Relaxed structures: CrBr3

In a sheet of CrBr3, a fraction x of the Cr atoms was replaced by V. Every composition used one cell of 8 atoms with 2 of these sites, and the atoms and the in-plane lattice relaxed.

A sheet of VCrBr6, spin-polarized, relaxed in PBE (GPAW):
8
Lattice="6.4925 0 0 -3.2463 5.6227 0 0 0 15.9068" pbc="T T F"
Br 4.143 0.017 6.501
Br 1.189 2.026 6.501
Br 4.407 3.58 6.501
Cr 3.246 1.874 7.953
V 0 3.748 7.953
Br 2.35 0.017 9.405
Br 5.303 2.026 9.405
Br 2.086 3.58 9.405

A sheet of VBr3, spin-polarized, relaxed in PBE (GPAW):
8
Lattice="6.6269 0 0 -3.3134 5.739 0 0 0 15.9342" pbc="T T F"
Br 4.136 0 6.502
Br 1.246 2.157 6.502
Br -2.068 3.582 6.502
V 3.313 1.913 7.967
V 0 3.826 7.967
Br 2.491 0 9.432
Br -1.246 2.157 9.432
Br 2.068 3.582 9.432
